Relaxed structures from a DFT study of Ge on Te's site in ZnTe (F-43m)

They can include metastable forms and reference structures, such as a clean host or a free molecule. Learned potentials proposed many of the starting structures, and made any amorphous part.

A periodic cell (GeTe26Zn27, charge -2), relaxed in r2SCAN+rVV10 with forces of up to 0.15 eV/Å left:
54
Lattice="9.1221 0 -9.1221 0 9.1221 -9.1221 9.1221 9.1221 0" pbc="T T T"
Zn 15.208 15.219 -18.202
Zn 9.303 9.293 -18.065
Zn 12.012 12.013 -18.094
Te 13.665 13.665 -16.765
Ge 10.647 10.68 -16.716
Te 16.743 16.745 -16.743
Zn 11.994 9.285 -15.376
Zn 9.261 12.001 -15.354
Zn 9.105 6.12 -15.186
Zn 6.11 9.111 -15.19
Zn 15.157 12.172 -15.199
Zn 12.165 15.161 -15.204
Te 10.661 7.622 -13.7
Te 13.653 10.602 -13.718
Te 7.604 10.657 -13.688
Te 10.603 13.658 -13.711
Te 16.725 13.66 -13.688
Te 13.674 16.706 -13.693
Zn 12.125 6.099 -12.161
Zn 9.113 9.115 -12.19
Zn 15.208 9.193 -12.162
Zn 6.081 12.148 -12.158
Zn 12.169 12.173 -12.214
Zn 9.174 15.217 -12.166
Zn 15.205 15.196 -12.166
Zn 9.116 3.052 -12.115
Zn 3.057 9.11 -12.132
Te 13.695 7.603 -10.652
Te 10.64 10.641 -10.655
Te 10.679 4.545 -10.623
Te 7.607 7.588 -10.641
Te 16.759 10.603 -10.608
Te 4.553 10.658 -10.635
Te 7.601 13.699 -10.649
Te 13.68 13.661 -10.646
Te 10.625 16.743 -10.624
Zn 6.129 3.054 -9.132
Zn 9.121 6.048 -9.127
Zn 3.062 6.12 -9.14
Zn 6.056 9.115 -9.136
Zn 12.173 9.129 -9.127
Zn 9.121 12.178 -9.124
Te 7.622 4.546 -7.57
Te 4.548 7.621 -7.585
Te 10.643 7.592 -7.604
Te 7.591 10.639 -7.605
Te 13.698 10.644 -7.598
Te 10.644 13.701 -7.602
Zn 3.045 3.055 -6.077
Zn 6.086 6.098 -6.12
Zn 9.121 9.127 -6.074
Te 4.567 4.577 -4.556
Te 7.596 7.602 -4.55
Te 10.648 10.642 -4.547

A periodic cell (GeTe26Zn27), relaxed in r2SCAN+rVV10 with forces of up to 0.12 eV/Å left:
54
Lattice="9.1221 0 -9.1221 0 9.1221 -9.1221 9.1221 9.1221 0" pbc="T T T"
Zn 9.228 9.207 -18.15
Ge 10.66 10.482 -16.741
Te 13.673 13.684 -16.708
Te 16.734 16.706 -16.745
Zn 12.039 9.217 -15.272
Zn 9.114 6.09 -15.195
Zn 6.121 9.133 -15.226
Zn 15.177 12.153 -15.182
Zn 12.2 15.252 -15.185
Te 7.703 10.668 -13.784
Te 10.66 7.574 -13.679
Te 13.674 10.588 -13.694
Te 10.687 13.686 -13.689
Te 16.711 13.674 -13.683
Te 13.701 16.778 -13.665
Zn 6.081 6.094 -12.168
Zn 9.14 9.132 -12.195
Zn 15.212 9.137 -12.164
Zn 6.085 12.147 -12.158
Zn 12.2 12.146 -12.177
Zn 9.128 15.203 -12.163
Zn 3.033 9.147 -12.12
Zn 18.215 12.156 -12.146
Te 7.566 7.659 -10.664
Te 10.656 10.632 -10.652
Te 10.608 4.578 -10.647
Te 13.696 7.58 -10.649
Te 16.744 10.587 -10.634
Te 7.609 13.648 -10.646
Te 13.696 13.676 -10.648
Te 10.632 16.707 -10.64
Te 4.458 10.693 -10.538
Zn 9.09 6.137 -9.158
Zn 15.227 12.143 -9.155
Zn 3.056 6.094 -9.128
Zn 12.17 9.116 -9.128
Zn 6.033 9.15 -9.102
Zn 9.14 12.152 -9.111
Zn 6.089 15.198 -9.125
Zn 11.9 3.121 -8.891
Te 7.62 4.553 -7.638
Te 4.552 7.593 -7.579
Te 10.64 7.6 -7.605
Te 7.595 10.64 -7.596
Te 13.693 10.634 -7.616
Te 10.647 13.68 -7.601
Zn 9.326 3.105 -6.258
Zn 6.086 6.079 -6.083
Zn 9.123 9.128 -6.079
Zn 12.155 12.149 -6.093
Te 4.571 4.522 -4.566
Te 7.606 7.578 -4.562
Te 10.634 10.64 -4.551
Zn 3.057 6.076 -3.041

A periodic cell (GeTe26Zn27, net moment 2 μB), relaxed in r2SCAN+rVV10 with forces of up to 0.13 eV/Å left:
54
Lattice="9.1221 0 -9.1221 0 9.1221 -9.1221 9.1221 9.1221 0" pbc="T T T"
Zn 12.108 12.08 -18.171
Zn 15.209 15.21 -18.231
Te 16.742 16.752 -16.754
Ge 10.622 10.581 -16.746
Te 13.668 13.649 -16.728
Zn 9.21 12.074 -15.252
Zn 9.125 6.124 -15.21
Zn 12.105 9.331 -15.249
Zn 15.21 12.174 -15.191
Zn 12.165 15.193 -15.205
Zn 15.207 18.233 -15.216
Te 10.665 7.638 -13.707
Te 7.61 10.62 -13.69
Te 13.71 10.644 -13.658
Te 10.644 13.652 -13.696
Te 16.736 13.7 -13.692
Te 13.681 16.713 -13.689
Zn 6.082 6.085 -12.164
Zn 12.151 6.09 -12.167
Zn 9.131 9.111 -12.157
Zn 12.18 12.174 -12.154
Zn 18.232 12.17 -12.163
Zn 9.139 15.208 -12.161
Te 16.699 10.634 -10.669
Te 10.648 4.522 -10.623
Te 7.606 7.587 -10.636
Te 13.677 7.584 -10.639
Te 4.554 10.62 -10.637
Te 10.645 10.639 -10.644
Te 7.606 13.677 -10.64
Te 13.679 13.7 -10.629
Te 10.616 16.749 -10.629
Zn 9.181 0.181 -9.077
Zn 6.086 3.047 -9.134
Zn 3.037 6.124 -9.12
Zn 9.127 6.067 -9.118
Zn 6.085 9.113 -9.113
Zn 12.163 9.128 -9.12
Zn 9.132 12.166 -9.115
Te 7.629 4.519 -7.594
Te 4.534 7.642 -7.579
Te 10.644 7.591 -7.603
Te 7.601 10.64 -7.603
Te 13.686 10.639 -7.604
Te 10.643 13.695 -7.603
Zn 6.078 6.091 -6.095
Zn 9.127 9.129 -6.085
Zn 12.156 12.162 -6.09
Te 4.556 4.555 -4.569
Te 7.609 7.583 -4.571
Te 10.641 10.639 -4.561
Zn 6.083 3.065 -3.04
Zn 6.083 9.1 -3.042
Zn 12.152 9.109 -3.042

A periodic cell (GeTe26Zn27, charge +2), relaxed in r2SCAN+rVV10 with forces of up to 0.10 eV/Å left:
54
Lattice="9.1221 0 -9.1221 0 9.1221 -9.1221 9.1221 9.1221 0" pbc="T T T"
Ge 10.657 10.494 -16.782
Te 13.683 13.638 -16.713
Te 16.747 16.763 -16.747
Zn 9.136 6.129 -15.22
Zn 12.157 9.366 -15.172
Zn 9.091 12.161 -15.124
Te 10.658 7.648 -13.71
Te 7.59 10.578 -13.676
Te 10.676 13.644 -13.686
Te 16.744 13.714 -13.69
Te 13.681 16.698 -13.689
Te 13.744 10.67 -13.624
Zn 6.086 6.089 -12.161
Zn 9.138 9.107 -12.127
Zn 12.184 12.17 -12.112
Te 4.566 10.583 -10.653
Te 16.666 10.651 -10.702
Te 10.641 4.502 -10.628
Te 7.611 7.569 -10.628
Te 13.666 7.579 -10.631
Te 10.643 10.638 -10.633
Te 7.61 13.667 -10.638
Te 13.674 13.721 -10.617
Te 10.614 16.762 -10.616
Zn 9.111 0.206 -9.138
Zn 3.021 6.13 -9.104
Zn 9.145 6.068 -9.117
Zn 6.107 9.108 -9.105
Zn 12.15 9.128 -9.114
Zn 3.083 12.13 -9.131
Zn 9.137 12.163 -9.106
Zn 15.169 12.158 -9.136
Te 7.626 4.499 -7.623
Te 10.645 7.582 -7.603
Te 4.516 7.658 -7.575
Te 7.61 10.633 -7.603
Te 13.667 10.636 -7.607
Te 10.637 13.695 -7.602
Zn 6.071 6.092 -6.072
Zn 12.168 6.08 -6.097
Zn 9.137 9.131 -6.099
Zn 15.173 9.109 -6.109
Zn 6.129 12.176 -6.073
Zn 12.139 12.16 -6.102
Te 4.545 4.544 -4.581
Te 7.619 7.577 -4.584
Te 10.638 10.631 -4.571
Zn 3.056 6.097 -3.059
Zn 6.085 9.055 -3.05
Zn 12.143 9.105 -3.069
Zn 9.118 12.165 -3.074
Zn 6.08 3.089 -3.043
Zn 9.117 6.092 -3.034
Zn 6.103 6.098 -0.016

A periodic cell (GeTe26Zn27, charge -1, net moment 1 μB), relaxed in r2SCAN+rVV10:
54
Lattice="9.1221 0 -9.1221 0 9.1221 -9.1221 9.1221 9.1221 0" pbc="T T T"
Zn 15.205 15.216 -18.228
Zn 9.267 9.238 -18.114
Zn 11.978 12.132 -18.074
Ge 10.648 10.57 -16.721
Te 13.668 13.671 -16.733
Te 16.734 16.728 -16.742
Zn 9.304 12.13 -15.377
Zn 12.026 9.239 -15.326
Zn 9.11 6.105 -15.191
Zn 6.109 9.121 -15.205
Zn 15.172 12.158 -15.19
Zn 12.176 15.201 -15.195
Te 10.657 7.6 -13.687
Te 13.661 10.598 -13.707
Te 7.652 10.665 -13.735
Te 10.639 13.674 -13.696
Te 16.721 13.666 -13.687
Te 13.69 16.734 -13.68
Zn 12.153 6.093 -12.159
Zn 9.122 9.123 -12.187
Zn 15.208 9.176 -12.161
Zn 6.084 12.152 -12.161
Zn 12.18 12.158 -12.195
Zn 9.14 15.215 -12.164
Zn 15.203 15.197 -12.166
Zn 9.104 3.038 -12.133
Zn 3.045 9.121 -12.136
Te 7.589 7.613 -10.653
Te 10.643 10.639 -10.652
Te 10.642 4.557 -10.634
Te 13.692 7.6 -10.649
Te 16.753 10.598 -10.616
Te 4.511 10.666 -10.592
Te 7.599 13.676 -10.646
Te 13.684 13.666 -10.646
Te 10.63 16.722 -10.637
Zn 6.115 3.038 -9.14
Zn 3.059 6.105 -9.134
Zn 9.109 6.087 -9.135
Zn 6.057 9.124 -9.121
Zn 12.169 9.129 -9.124
Zn 9.129 12.169 -9.118
Te 7.617 4.552 -7.601
Te 4.556 7.605 -7.584
Te 10.643 7.596 -7.604
Te 7.596 10.64 -7.603
Te 13.693 10.642 -7.603
Te 10.645 13.693 -7.602
Zn 3.04 3.047 -6.083
Zn 6.087 6.093 -6.095
Zn 9.124 9.13 -6.077
Te 4.569 4.554 -4.557
Te 7.598 7.6 -4.555
Te 10.645 10.641 -4.551

A periodic cell (GeTe26Zn27, charge +1, net moment 1 μB), relaxed in r2SCAN+rVV10:
54
Lattice="9.1221 0 -9.1221 0 9.1221 -9.1221 9.1221 9.1221 0" pbc="T T T"
Zn 12.104 12.17 -18.176
Ge 10.632 10.517 -16.754
Te 13.677 13.658 -16.707
Te 16.742 16.739 -16.749
Zn 9.126 6.109 -15.212
Zn 12.109 9.3 -15.23
Zn 9.194 12.177 -15.234
Zn 15.215 12.164 -15.183
Te 10.661 7.617 -13.702
Te 7.638 10.617 -13.72
Te 13.709 10.631 -13.658
Te 10.674 13.663 -13.686
Te 16.728 13.7 -13.688
Te 13.69 16.737 -13.678
Zn 6.082 6.094 -12.164
Zn 9.142 9.118 -12.158
Zn 18.222 12.161 -12.173
Zn 9.123 15.208 -12.157
Zn 12.191 12.162 -12.144
Te 16.7 10.622 -10.669
Te 10.625 4.532 -10.636
Te 7.595 7.608 -10.644
Te 13.679 7.577 -10.638
Te 4.523 10.623 -10.608
Te 10.65 10.635 -10.642
Te 7.61 13.656 -10.638
Te 13.685 13.701 -10.633
Te 10.622 16.733 -10.632
Zn 9.171 0.151 -9.091
Zn 3.036 6.111 -9.116
Zn 9.119 6.096 -9.13
Zn 6.08 9.124 -9.101
Zn 12.164 9.125 -9.121
Zn 9.138 12.156 -9.109
Zn 15.199 12.157 -9.143
Zn 6.095 15.209 -9.125
Te 7.62 4.525 -7.62
Te 4.535 7.628 -7.581
Te 10.643 7.593 -7.604
Te 7.602 10.638 -7.597
Te 13.683 10.636 -7.611
Te 10.643 13.685 -7.602
Zn 6.074 6.091 -6.079
Zn 12.177 6.104 -6.078
Zn 9.126 9.128 -6.087
Zn 15.207 9.12 -6.108
Zn 12.151 12.153 -6.095
Te 4.557 4.534 -4.571
Te 7.61 7.577 -4.572
Te 10.634 10.637 -4.563
Zn 6.084 3.065 -3.04
Zn 3.049 6.089 -3.049
Zn 6.084 9.095 -3.043
Zn 12.141 9.121 -3.041

A periodic cell (GeTe26Zn27, charge +1, net moment 1 μB), relaxed in r2SCAN+rVV10:
54
Lattice="9.1221 0 -9.1221 0 9.1221 -9.1221 9.1221 9.1221 0" pbc="T T T"
Te 13.683 13.662 -16.663
Te 16.727 16.717 -16.739
Ge 10.38 10.318 -16.508
Zn 12.132 9.25 -15.209
Zn 9.181 12.14 -15.246
Te 10.639 7.599 -13.7
Te 7.621 10.594 -13.722
Te 13.697 10.621 -13.656
Te 10.642 13.649 -13.691
Te 16.719 13.682 -13.683
Te 13.678 16.714 -13.681
Zn 12.165 12.156 -12.154
Zn 15.187 15.194 -12.158
Zn 9.127 9.104 -12.147
Te 10.566 4.546 -10.662
Te 4.563 10.571 -10.67
Te 16.69 10.608 -10.661
Te 7.586 7.585 -10.647
Te 13.665 7.57 -10.634
Te 10.636 10.631 -10.645
Te 7.588 13.656 -10.644
Te 13.671 13.677 -10.639
Te 10.607 16.715 -10.644
Zn 9.144 0.088 -9.121
Zn 9.092 6.103 -9.09
Zn 6.099 9.1 -9.087
Zn 12.156 9.128 -9.123
Zn 9.127 12.161 -9.121
Zn 15.191 12.15 -9.138
Zn 12.147 15.213 -9.129
Te 7.6 4.52 -7.608
Te 4.52 7.618 -7.595
Te 10.64 7.594 -7.605
Te 7.599 10.637 -7.603
Te 13.675 10.631 -7.609
Te 10.635 13.678 -7.607
Zn 6.053 6.083 -6.082
Zn 12.13 6.103 -6.058
Zn 9.106 9.11 -6.089
Zn 15.179 9.1 -6.107
Zn 12.145 12.153 -6.101
Zn 9.113 15.2 -6.087
Zn 6.104 12.125 -6.047
Te 4.541 4.534 -4.57
Te 7.59 7.573 -4.577
Te 10.622 10.628 -4.582
Zn 6.092 3.05 -3.068
Zn 12.105 9.094 -3.075
Zn 9.077 12.113 -3.071
Zn 3.037 6.082 -3.046
Zn 9.096 6.069 -3.049
Zn 6.072 9.083 -3.035
Zn 3.312 3.322 -0.287
Zn 6.076 6.076 0

A periodic cell (GeTe26Zn27, charge +1, net moment 1 μB), relaxed in r2SCAN+rVV10 with forces of up to 0.13 eV/Å left:
54
Lattice="9.1221 0 -9.1221 0 9.1221 -9.1221 9.1221 9.1221 0" pbc="T T T"
Ge 10.75 10.422 -16.922
Te 16.716 16.736 -16.761
Te 13.67 13.667 -16.743
Zn 9.111 6.114 -15.226
Zn 12.088 9.297 -15.235
Zn 15.201 12.173 -15.211
Te 10.641 7.625 -13.719
Te 7.592 10.588 -13.704
Te 13.692 10.635 -13.685
Te 10.689 13.675 -13.691
Te 16.716 13.698 -13.708
Te 13.675 16.727 -13.691
Zn 9.145 9.113 -12.154
Zn 18.216 12.167 -12.192
Zn 15.203 15.212 -12.18
Zn 12.188 12.145 -12.149
Te 10.623 4.547 -10.67
Te 7.584 7.608 -10.655
Te 13.663 7.584 -10.66
Te 16.675 10.628 -10.705
Te 7.6 13.667 -10.659
Te 13.669 13.709 -10.651
Te 4.514 10.632 -10.623
Te 10.638 10.644 -10.647
Te 10.619 16.745 -10.641
Zn 9.138 6.107 -9.162
Zn 15.165 12.136 -9.176
Zn 9.099 0.142 -9.116
Zn 12.073 3.05 -9.065
Zn 3.026 6.113 -9.128
Zn 6.075 9.131 -9.121
Zn 12.154 9.122 -9.137
Zn 9.123 12.17 -9.12
Te 7.588 4.542 -7.68
Te 4.522 7.64 -7.598
Te 10.632 7.6 -7.616
Te 7.593 10.644 -7.612
Te 13.66 10.643 -7.623
Te 10.63 13.697 -7.616
Zn 6.063 6.098 -6.099
Zn 12.18 6.106 -6.119
Zn 9.118 9.137 -6.099
Zn 15.17 9.109 -6.133
Zn 12.137 12.169 -6.105
Zn 8.98 3.203 -5.952
Te 4.55 4.547 -4.59
Te 7.603 7.582 -4.591
Te 10.628 10.643 -4.576
Zn 3.037 6.098 -3.08
Zn 6.062 9.089 -3.077
Zn 12.14 9.125 -3.061
Zn 6.062 3.069 -3.046
Zn 9.114 6.097 -3.048
Zn 6.08 6.09 -0.032

A periodic cell (GeTe26Zn27), relaxed in r2SCAN+rVV10:
54
Lattice="9.1221 0 -9.1221 0 9.1221 -9.1221 9.1221 9.1221 0" pbc="T T T"
Zn 15.215 15.215 -18.235
Te 13.687 13.672 -16.664
Te 16.747 16.731 -16.736
Ge 10.415 10.41 -16.53
Zn 12.076 9.198 -15.328
Zn 9.118 6.087 -15.197
Zn 6.111 9.134 -15.211
Te 7.673 10.666 -13.751
Te 10.659 7.594 -13.694
Te 13.648 10.583 -13.701
Te 10.624 13.686 -13.685
Te 16.714 13.667 -13.69
Te 13.705 16.729 -13.695
Zn 12.155 6.076 -12.163
Zn 9.133 9.125 -12.186
Zn 15.182 9.12 -12.175
Zn 6.11 12.144 -12.185
Zn 12.164 12.155 -12.201
Zn 15.192 15.188 -12.161
Te 10.565 4.542 -10.657
Te 7.598 7.605 -10.671
Te 10.646 10.637 -10.655
Te 13.676 13.658 -10.658
Te 10.618 16.698 -10.657
Te 13.67 7.576 -10.635
Te 4.552 10.573 -10.647
Te 16.706 10.579 -10.642
Te 7.589 13.658 -10.634
Zn 9.081 6.108 -9.098
Zn 6.095 9.081 -9.084
Zn 12.169 9.134 -9.125
Zn 0.116 9.203 -9.089
Zn 9.137 12.162 -9.12
Zn 15.223 12.158 -9.148
Zn 12.17 15.207 -9.146
Te 7.578 4.569 -7.608
Te 4.546 7.585 -7.597
Te 10.642 7.6 -7.611
Te 7.607 10.628 -7.605
Te 13.695 10.64 -7.608
Te 10.645 13.685 -7.606
Zn 9.286 3.074 -6.271
Zn 6.059 6.078 -6.083
Zn 9.108 9.102 -6.077
Zn 12.164 12.161 -6.096
Zn 12.133 6.106 -6.049
Zn 6.079 12.102 -6.044
Te 7.58 7.581 -4.561
Te 10.635 10.627 -4.578
Te 4.553 4.532 -4.548
Zn 12.12 9.08 -3.068
Zn 9.066 12.099 -3.057
Zn 9.104 6.074 -3.046
Zn 3.243 3.268 -0.216

A periodic cell (GeTe26Zn27), relaxed in r2SCAN+rVV10 with forces of up to 0.11 eV/Å left:
54
Lattice="9.1221 0 -9.1221 0 9.1221 -9.1221 9.1221 9.1221 0" pbc="T T T"
Zn 9.232 9.225 -18.18
Te 13.659 13.672 -16.651
Te 16.724 16.739 -16.728
Ge 10.471 10.449 -16.552
Zn 12.103 9.219 -15.32
Zn 9.098 6.099 -15.187
Zn 15.185 12.115 -15.149
Te 7.65 10.69 -13.751
Te 10.633 7.619 -13.694
Te 13.65 10.592 -13.669
Te 10.608 13.688 -13.671
Te 16.7 13.678 -13.676
Te 13.686 16.743 -13.681
Zn 12.128 6.098 -12.16
Zn 9.105 9.148 -12.187
Zn 18.175 12.112 -12.16
Zn 12.149 12.163 -12.181
Zn 15.173 15.197 -12.15
Zn 15.176 9.121 -12.141
Te 7.576 7.623 -10.667
Te 10.554 4.551 -10.643
Te 13.648 7.582 -10.619
Te 4.509 10.591 -10.615
Te 10.623 10.643 -10.643
Te 16.701 10.59 -10.616
Te 7.564 13.661 -10.619
Te 13.66 13.668 -10.64
Te 10.601 16.702 -10.637
Zn 9.055 6.113 -9.102
Zn 15.189 6.094 -9.097
Zn 6.068 9.094 -9.081
Zn 12.136 9.134 -9.11
Zn 9.111 12.161 -9.106
Zn 15.2 12.16 -9.13
Zn 12.149 15.213 -9.125
Te 7.568 4.567 -7.596
Te 4.545 7.577 -7.583
Te 10.615 7.596 -7.596
Te 7.583 10.629 -7.589
Te 13.665 10.643 -7.598
Te 10.618 13.688 -7.594
Zn 9.295 3.078 -6.278
Zn 6.092 0.023 -6.082
Zn 6.053 6.071 -6.064
Zn 9.084 9.1 -6.062
Zn 12.13 12.159 -6.084
Zn 12.119 6.111 -6.032
Te 10.609 10.627 -4.561
Te 4.521 4.538 -4.54
Te 7.565 7.578 -4.538
Zn 6.074 3.037 -3.049
Zn 9.092 6.073 -3.023
Zn 12.103 9.086 -3.046
Zn 3.135 3.217 -0.114

A periodic cell (GeTe26Zn27), relaxed in r2SCAN+rVV10:
54
Lattice="9.1221 0 -9.1221 0 9.1221 -9.1221 9.1221 9.1221 0" pbc="T T T"
Zn 9.222 9.206 -18.201
Zn 15.205 15.209 -18.232
Te 13.684 13.669 -16.655
Te 16.728 16.728 -16.73
Ge 10.403 10.383 -16.5
Zn 12.104 9.213 -15.312
Zn 18.229 15.21 -15.197
Te 10.637 7.607 -13.697
Te 13.662 10.588 -13.679
Te 7.633 10.656 -13.731
Te 10.612 13.671 -13.679
Te 16.711 13.67 -13.683
Te 13.686 16.714 -13.688
Zn 12.141 6.087 -12.174
Zn 9.112 9.124 -12.175
Zn 12.163 12.158 -12.187
Zn 15.182 15.184 -12.152
Te 10.563 4.543 -10.658
Te 7.59 7.594 -10.66
Te 4.546 10.567 -10.651
Te 10.636 10.634 -10.652
Te 13.663 7.574 -10.634
Te 16.706 10.586 -10.633
Te 7.578 13.658 -10.634
Te 13.668 13.659 -10.643
Te 10.612 16.702 -10.65
Zn 9.075 6.094 -9.089
Zn 6.091 9.083 -9.083
Zn 12.158 9.128 -9.126
Zn 9.127 12.161 -9.124
Zn 15.214 12.156 -9.136
Zn 12.161 15.216 -9.136
Te 7.579 4.553 -7.595
Te 4.547 7.586 -7.593
Te 10.634 7.594 -7.608
Te 7.602 10.627 -7.604
Te 13.68 10.634 -7.606
Te 10.63 13.687 -7.607
Zn 9.259 3.027 -6.239
Zn 6.083 -0.001 -6.083
Zn 6.061 6.074 -6.085
Zn 9.101 9.098 -6.077
Zn 12.149 12.161 -6.101
Zn 12.114 6.092 -6.045
Zn 6.085 12.101 -6.037
Te 4.536 4.537 -4.555
Te 7.581 7.577 -4.559
Te 10.625 10.628 -4.581
Zn 6.086 3.03 -3.061
Zn 12.105 9.078 -3.07
Zn 9.065 12.099 -3.054
Zn 9.106 6.07 -3.041
Zn 6.069 9.109 -3.039
Zn 3.267 3.286 -0.236

A periodic cell (GeTe63Zn64, charge -2), relaxed in r2SCAN+rVV10:
128
Lattice="-12.1628 0 12.1628 0 12.1628 12.1628 -12.1628 12.1628 0" pbc="T T T"
Zn -6.068 3.033 3.034
Zn -9.129 6.094 3.034
Zn -15.166 12.148 3.048
Zn -12.175 9.161 3.051
Te -10.623 10.654 4.544
Te -4.56 4.558 4.56
Te -7.604 7.602 4.56
Te -13.678 13.691 4.557
Zn -12.169 12.15 6.044
Zn -9.13 3.033 6.096
Zn -12.173 6.083 6.092
Zn -6.088 6.079 6.076
Zn -9.153 9.14 6.064
Zn -18.24 12.153 6.087
Zn -15.192 15.18 6.067
Te -7.604 4.558 7.604
Te -10.644 7.6 7.603
Te -4.561 7.602 7.603
Te -13.685 10.635 7.604
Te -7.604 10.643 7.599
Te -16.724 13.678 7.604
Te -10.642 13.679 7.587
Te -13.68 16.72 7.601
Zn -15.201 6.077 9.124
Zn -9.153 6.065 9.138
Zn -12.173 9.113 9.123
Zn -6.087 9.13 9.128
Zn -15.207 12.153 9.119
Zn -9.129 12.17 9.11
Zn -18.261 15.179 9.137
Zn -12.155 15.196 9.11
Zn -15.199 18.241 9.127
Zn -12.169 3.042 9.174
Zn -21.277 12.15 9.164
Te -13.678 7.588 10.649
Te -7.604 7.597 10.645
Te -16.722 10.635 10.641
Te -10.642 10.637 10.643
Te -4.559 10.643 10.646
Te -13.684 13.682 10.642
Te -7.601 13.678 10.643
Te -16.725 16.719 10.646
Te -10.644 16.721 10.642
Te -13.681 19.763 10.645
Te -10.613 4.54 10.661
Te -19.774 13.697 10.654
Zn -15.155 3.044 12.156
Zn -12.165 6.029 12.163
Zn -18.235 6.084 12.154
Zn -15.204 9.114 12.153
Zn -9.129 9.109 12.171
Zn -21.275 9.161 12.151
Zn -18.283 12.152 12.156
Zn -12.167 12.159 12.159
Zn -6.067 12.171 12.173
Zn -15.216 15.196 12.172
Zn -9.119 15.207 12.159
Zn -18.257 18.233 12.19
Zn -12.154 18.259 12.172
Zn -15.189 21.301 12.19
Zn -24.152 12.328 12.336
Zn -21.443 15.037 12.328
Te -13.668 4.539 13.713
Te -16.723 7.6 13.682
Te -10.642 7.583 13.684
Te -13.683 10.637 13.684
Te -7.602 10.638 13.683
Te -19.781 10.654 13.702
Ge -22.809 13.698 13.683
Te -16.739 13.679 13.684
Te -10.643 13.68 13.683
Te -4.543 13.68 13.684
Te -19.778 16.707 13.656
Te -13.684 16.721 13.682
Te -7.599 16.722 13.685
Te -16.723 19.763 13.686
Te -10.642 19.777 13.684
Te -13.669 22.815 13.663
Zn -21.462 12.328 15.025
Zn -24.173 15.026 15.049
Zn -15.189 6.065 15.174
Zn -18.262 9.139 15.174
Zn -12.155 9.109 15.197
Zn -15.216 12.17 15.197
Zn -9.12 12.159 15.207
Zn -18.296 15.204 15.207
Zn -12.167 15.206 15.208
Zn -21.285 18.191 15.206
Zn -15.211 18.243 15.212
Zn -18.247 21.275 15.212
Te -13.681 7.597 16.722
Te -16.727 10.643 16.722
Te -10.643 10.638 16.724
Te -19.787 13.649 16.701
Te -13.682 13.678 16.726
Te -7.6 13.681 16.727
Te -22.836 16.703 16.708
Te -16.729 16.712 16.72
Te -10.641 16.722 16.728
Te -19.77 19.75 16.721
Te -13.686 19.759 16.728
Te -16.726 22.796 16.726
Zn -15.198 9.13 18.239
Zn -18.261 12.197 18.228
Zn -21.283 15.204 18.191
Zn -15.208 15.21 18.248
Zn -24.297 18.231 18.23
Zn -18.248 18.234 18.241
Zn -21.277 21.276 18.244
Zn -15.206 21.28 18.248
Zn -12.153 12.171 18.26
Te -13.68 10.643 19.768
Te -16.723 13.681 19.765
Te -10.64 13.679 19.785
Te -19.77 16.711 19.759
Te -13.679 16.713 19.772
Te -22.803 19.762 19.765
Te -16.725 19.753 19.764
Te -19.763 22.798 19.765
Zn -15.187 12.194 21.302
Zn -18.241 15.209 21.28
Zn -21.277 18.243 21.277
Zn -24.299 21.301 21.301
Zn -18.241 21.28 21.283
Te -13.663 13.649 22.827
Te -16.72 16.715 22.808
Te -19.762 19.759 22.802
Te -22.826 22.815 22.821
